Relaxed structures: AgInSeTe

Superlattices of AgInSeTe and AgInSTe were built with (0001) interfaces. Each has n planes of Se and then n of S, and n was varied. Indices refer to the conventional cell of the ordered crystal (R3m). Each stands free: its atoms and lattice relaxed, so the two kinds of layer share one in-plane lattice. The two pure crystals are given unstrained, in the same structure.

Ag2In2SeSTe2 (R3m), 1 + 1 superlattice, relaxed in PBEsol (VASP):
{"group": "R3m", "cell": {"a": 4.396, "c": 42.381}, "sites": [["Ag", "3a", 0, 0, 0.004], ["Ag", "3a", 0, 0, 0.4996], ["In", "3a", 0, 0, 0.2532], ["In", "3a", 0, 0, 0.7495], ["S", "3a", 0, 0, 0.0639], ["Se", "3a", 0, 0, 0.5624], ["Te", "3a", 0, 0, 0.3177], ["Te", "3a", 0, 0, 0.8146]]}

Ag2In2SeSTe2 (R3m), 2 + 2 superlattice, relaxed in r2SCAN (VASP):
{"group": "R3m", "cell": {"a": 4.429, "c": 85.788}, "sites": [["Ag", "3a", 0, 0, 0.0027], ["Ag", "3a", 0, 0, 0.2506], ["Ag", "3a", 0, 0, 0.4989], ["Ag", "3a", 0, 0, 0.751], ["In", "3a", 0, 0, 0.1241], ["In", "3a", 0, 0, 0.3757], ["In", "3a", 0, 0, 0.6275], ["In", "3a", 0, 0, 0.8759], ["S", "3a", 0, 0, 0.033], ["S", "3a", 0, 0, 0.7815], ["Se", "3a", 0, 0, 0.2823], ["Se", "3a", 0, 0, 0.5308], ["Te", "3a", 0, 0, 0.1562], ["Te", "3a", 0, 0, 0.4078], ["Te", "3a", 0, 0, 0.6593], ["Te", "3a", 0, 0, 0.9077]]}

Ag2In2SeSTe2 (R3m), 2 + 2 superlattice, relaxed in PBEsol (VASP):
{"group": "R3m", "cell": {"a": 4.395, "c": 84.8}, "sites": [["Ag", "3a", 0, 0, 0.0028], ["Ag", "3a", 0, 0, 0.2507], ["Ag", "3a", 0, 0, 0.4989], ["Ag", "3a", 0, 0, 0.7511], ["In", "3a", 0, 0, 0.1239], ["In", "3a", 0, 0, 0.3756], ["In", "3a", 0, 0, 0.6274], ["In", "3a", 0, 0, 0.8758], ["S", "3a", 0, 0, 0.0328], ["S", "3a", 0, 0, 0.7812], ["Se", "3a", 0, 0, 0.282], ["Se", "3a", 0, 0, 0.5304], ["Te", "3a", 0, 0, 0.1565], ["Te", "3a", 0, 0, 0.4081], ["Te", "3a", 0, 0, 0.6596], ["Te", "3a", 0, 0, 0.9081]]}

AgInSTe (R3m), relaxed in r2SCAN (VASP):
{"group": "R3m", "cell": {"a": 4.374, "c": 21.319}, "sites": [["Ag", "3a", 0, 0, 0.0066], ["In", "3a", 0, 0, 0.5008], ["S", "3a", 0, 0, 0.1279], ["Te", "3a", 0, 0, 0.6295]]}

AgInSTe (R3m), relaxed in PBEsol (VASP):
{"group": "R3m", "cell": {"a": 4.34, "c": 21.072}, "sites": [["Ag", "3a", 0, 0, 0.007], ["In", "3a", 0, 0, 0.5004], ["S", "3a", 0, 0, 0.1267], ["Te", "3a", 0, 0, 0.6307]]}
